Relaxed structures: SrCaAg2As2

Films of SrCaAg2As2 with (11-20) faces were cut to different thicknesses. Each has the bulk's composition, and bare surfaces. The in-plane lattice was held at the bulk's, and all atoms relaxed.

SrCaAg2As2 (P-3m1), relaxed in r2SCAN+rVV10:
{"group": "P-3m1", "cell": {"a": 4.484, "c": 7.972}, "sites": [["Ag", "2d", "1/3", "2/3", 0.729], ["As", "2d", "1/3", "2/3", 0.259], ["Ca", "1b", 0, 0, 0.5], ["Sr", "1a", 0, 0, 0]]}

The (11-20) surface of SrCaAg2As2 (P-3m1), 4.5 Å film, relaxed in r2SCAN:
12
Lattice="8.062 0 0 0 7.7936 0 0 0 15.228" pbc="T T F"
Ca 4.031 3.897 6.293
Ag 2.924 0.898 6.429
Ag 5.138 6.895 6.429
As 5.865 1.641 6.612
As 2.197 6.153 6.612
Sr 0 3.897 7.191
Sr 0 0 8.037
As 2.197 2.256 8.616
As 5.865 5.538 8.616
Ag 5.138 2.999 8.799
Ag 2.924 4.795 8.799
Ca 4.031 0 8.935

The (11-20) surface of SrCaAg2As2 (P-3m1), 4.5 Å film, relaxed in PBEsol:
12
Lattice="7.9503 0 0 0 7.7184 0 0 0 15.228" pbc="T T F"
Ca 3.975 3.859 6.243
Ag 2.908 0.912 6.48
Ag 5.043 6.806 6.48
As 5.777 1.602 6.6
As 2.173 6.116 6.6
Sr 0 3.859 7.186
Sr 0 0 8.042
As 2.173 2.257 8.628
As 5.777 5.462 8.628
Ag 5.043 2.947 8.748
Ag 2.908 4.772 8.748
Ca 3.975 0 8.985

The (11-20) surface of SrCaAg2As2 (P-3m1), 4.5 Å film, relaxed in r2SCAN+rVV10:
12
Lattice="7.9722 0 0 0 7.767 0 0 0 15.228" pbc="T T F"
Ca 3.986 3.884 6.27
Ag 2.901 0.913 6.446
Ag 5.071 6.854 6.446
As 5.801 1.624 6.594
As 2.171 6.143 6.594
Sr 0 3.884 7.177
Sr 0 0 8.051
As 2.171 2.26 8.634
As 5.801 5.507 8.634
Ag 5.071 2.97 8.782
Ag 2.901 4.797 8.782
Ca 3.986 0 8.958

The (11-20) surface of SrCaAg2As2 (P-3m1), 6.7 Å film, relaxed in r2SCAN:
18
Lattice="8.062 0 0 0 7.7936 0 0 0 17.4561" pbc="T T F"
Ag 2.95 0.959 6.279
As 5.76 1.584 6.274
As 2.302 6.21 6.274
Ag 5.112 6.834 6.279
Sr 0 3.897 6.598
Ca 4.031 3.897 6.849
Sr 0 0 8.728
Ca 4.031 0 8.728
Ag 5.975 2.435 8.728
As 1.988 2.522 8.728
As 6.074 5.272 8.728
Ag 2.087 5.359 8.728
Ca 4.031 3.897 10.608
Sr 0 3.897 10.859
Ag 2.95 0.959 11.177
As 5.76 1.584 11.182
As 2.302 6.21 11.182
Ag 5.112 6.834 11.177

The (11-20) surface of SrCaAg2As2 (P-3m1), 6.7 Å film, relaxed in PBEsol:
18
Lattice="7.9503 0 0 0 7.7184 0 0 0 17.4561" pbc="T T F"
As 5.651 1.529 6.316
As 2.299 6.189 6.316
Ag 2.851 1.008 6.378
Ag 5.1 6.711 6.378
Sr 0 3.859 6.578
Ca 3.975 3.859 6.824
Sr 0 0 8.728
Ca 3.975 0 8.728
Ag 5.903 2.447 8.728
As 1.937 2.52 8.728
As 6.013 5.198 8.728
Ag 2.047 5.272 8.728
Ca 3.975 3.859 10.632
Sr 0 3.859 10.878
Ag 2.851 1.008 11.078
As 5.651 1.529 11.14
As 2.299 6.189 11.14
Ag 5.1 6.711 11.078

The (11-20) surface of SrCaAg2As2 (P-3m1), 6.7 Å film, relaxed in r2SCAN+rVV10:
18
Lattice="7.9722 0 0 0 7.767 0 0 0 17.4561" pbc="T T F"
Ag 2.902 0.972 6.304
As 5.704 1.568 6.283
As 2.268 6.199 6.283
Ag 5.07 6.796 6.304
Sr 0 3.884 6.584
Ca 3.986 3.884 6.845
Sr 0 0 8.728
Ca 3.986 0 8.728
Ag 5.915 2.438 8.728
As 1.965 2.514 8.728
Ag 2.057 5.329 8.728
As 6.007 5.253 8.728
Ca 3.986 3.884 10.611
Sr 0 3.884 10.872
Ag 2.902 0.972 11.152
As 5.704 1.568 11.173
As 2.268 6.199 11.173
Ag 5.07 6.796 11.152

The (11-20) surface of SrCaAg2As2 (P-3m1), 8.9 Å film, relaxed in r2SCAN:
24
Lattice="8.062 0 0 0 7.7936 0 0 0 19.6841" pbc="T T F"
As 5.816 1.587 6.396
As 2.246 6.206 6.396
Ag 2.971 0.93 6.534
Sr 0 3.897 6.523
Ag 5.091 6.863 6.534
Ca 4.031 3.897 6.846
Sr 0 0 8.153
As 1.999 2.515 8.547
As 6.063 5.279 8.547
Ag 6.137 2.549 8.82
Ag 1.925 5.244 8.82
Ca 4.031 0 9.105
Ca 4.031 3.897 10.579
Ag 1.925 1.348 10.864
Ag 6.137 6.446 10.864
As 6.063 1.382 11.137
As 1.999 6.412 11.137
Sr 0 3.897 11.531
Ca 4.031 0 12.838
Ag 5.091 2.967 13.15
Ag 2.971 4.827 13.15
Sr 0 0 13.161
As 2.246 2.309 13.288
As 5.816 5.484 13.288

The (11-20) surface of SrCaAg2As2 (P-3m1), 8.9 Å film, relaxed in PBEsol:
24
Lattice="7.9503 0 0 0 7.7184 0 0 0 19.6841" pbc="T T F"
As 5.712 1.547 6.433
As 2.238 6.171 6.433
Sr 0 3.859 6.527
Ag 2.935 0.951 6.596
Ag 5.015 6.767 6.596
Ca 3.975 3.859 6.879
Sr 0 0 8.188
As 1.933 2.503 8.569
As 6.017 5.216 8.569
Ag 6.077 2.537 8.824
Ag 1.874 5.182 8.824
Ca 3.975 0 9.134
Ca 3.975 3.859 10.55
Ag 1.874 1.322 10.86
Ag 6.077 6.396 10.86
As 6.017 1.357 11.115
As 1.933 6.362 11.115
Sr 0 3.859 11.496
Ca 3.975 0 12.805
Ag 5.015 2.908 13.088
Ag 2.935 4.81 13.088
Sr 0 0 13.157
As 2.238 2.312 13.251
As 5.712 5.406 13.251

The (11-20) surface of SrCaAg2As2 (P-3m1), 8.9 Å film, relaxed in r2SCAN+rVV10:
24
Lattice="7.9722 0 0 0 7.767 0 0 0 19.6841" pbc="T T F"
As 5.751 1.573 6.401
As 2.221 6.194 6.401
Sr 0 3.884 6.504
Ag 2.937 0.942 6.552
Ag 5.035 6.825 6.552
Ca 3.986 3.884 6.859
Sr 0 0 8.173
As 1.961 2.513 8.561
As 6.011 5.254 8.561
Ag 6.087 2.546 8.819
Ag 1.885 5.221 8.819
Ca 3.986 0 9.112
Ca 3.986 3.884 10.572
Ag 1.885 1.337 10.865
Ag 6.087 6.43 10.865
As 6.011 1.37 11.123
As 1.961 6.397 11.123
Sr 0 3.884 11.511
Ca 3.986 0 12.825
Ag 5.035 2.942 13.132
Ag 2.937 4.825 13.132
Sr 0 0 13.18
As 2.221 2.311 13.283
As 5.751 5.456 13.283

The (11-20) surface of SrCaAg2As2 (P-3m1), 11.1 Å film, relaxed in r2SCAN:
30
Lattice="8.062 0 0 0 7.7936 0 0 0 21.9121" pbc="T T F"
As 5.796 1.575 6.297
As 2.266 6.218 6.297
Ag 2.973 0.94 6.539
Sr 0 3.897 6.537
Ag 5.089 6.853 6.539
Ca 4.031 3.897 6.802
Sr 0 0 8.167
As 2.017 2.528 8.626
As 6.044 5.265 8.626
Ag 5.974 2.555 8.708
Ag 2.088 5.239 8.708
Ca 4.031 0 9.105
Ag 1.81 1.261 10.956
As 6.033 1.343 10.956
Sr 0 3.897 10.956
Ca 4.031 3.897 10.956
As 2.029 6.451 10.956
Ag 6.252 6.533 10.956
Ca 4.031 0 12.807
Ag 5.974 2.555 13.204
Ag 2.088 5.239 13.204
As 2.017 2.528 13.286
As 6.044 5.265 13.286
Sr 0 0 13.745
Ca 4.031 3.897 15.11
Ag 2.973 0.94 15.373
Sr 0 3.897 15.375
Ag 5.089 6.853 15.373
As 5.796 1.575 15.615
As 2.266 6.218 15.615

The (11-20) surface of SrCaAg2As2 (P-3m1), 11.1 Å film, relaxed in PBEsol:
30
Lattice="7.9503 0 0 0 7.7184 0 0 0 21.9121" pbc="T T F"
As 5.698 1.527 6.353
As 2.252 6.191 6.353
Ag 2.935 0.966 6.603
Sr 0 3.859 6.575
Ag 5.015 6.752 6.603
Ca 3.975 3.859 6.789
Sr 0 0 8.228
As 1.995 2.519 8.654
Ag 5.875 2.535 8.73
Ag 2.075 5.184 8.73
As 5.955 5.2 8.654
Ca 3.975 0 9.135
Ag 1.774 1.258 10.956
As 6.017 1.32 10.956
Sr 0 3.859 10.956
Ca 3.975 3.859 10.956
As 1.933 6.399 10.956
Ag 6.177 6.46 10.956
Ca 3.975 0 12.777
Ag 5.875 2.535 13.182
Ag 2.075 5.184 13.182
As 1.995 2.519 13.258
As 5.955 5.2 13.258
Sr 0 0 13.684
Ca 3.975 3.859 15.124
Ag 2.935 0.966 15.309
Sr 0 3.859 15.337
Ag 5.015 6.752 15.309
As 5.698 1.527 15.56
As 2.252 6.191 15.56

The (11-20) surface of SrCaAg2As2 (P-3m1), 11.1 Å film, relaxed in r2SCAN+rVV10:
30
Lattice="7.9722 0 0 0 7.767 0 0 0 21.9121" pbc="T T F"
As 5.738 1.56 6.309
As 2.235 6.207 6.309
Sr 0 3.884 6.54
Ag 2.939 0.949 6.559
Ag 5.034 6.818 6.559
Ca 3.986 3.884 6.797
Sr 0 0 8.188
As 2.001 2.524 8.64
As 5.971 5.243 8.64
Ag 5.903 2.547 8.716
Ag 2.069 5.22 8.716
Ca 3.986 0 9.117
Ag 1.767 1.256 10.956
As 5.993 1.333 10.956
Sr 0 3.884 10.956
Ca 3.986 3.884 10.956
As 1.979 6.434 10.956
Ag 6.205 6.511 10.956
Ca 3.986 0 12.795
Ag 5.903 2.547 13.196
Ag 2.069 5.22 13.196
As 2.001 2.524 13.272
As 5.971 5.243 13.272
Sr 0 0 13.724
Ca 3.986 3.884 15.115
Ag 2.939 0.949 15.353
Sr 0 3.884 15.372
Ag 5.034 6.818 15.353
As 5.738 1.56 15.603
As 2.235 6.207 15.603
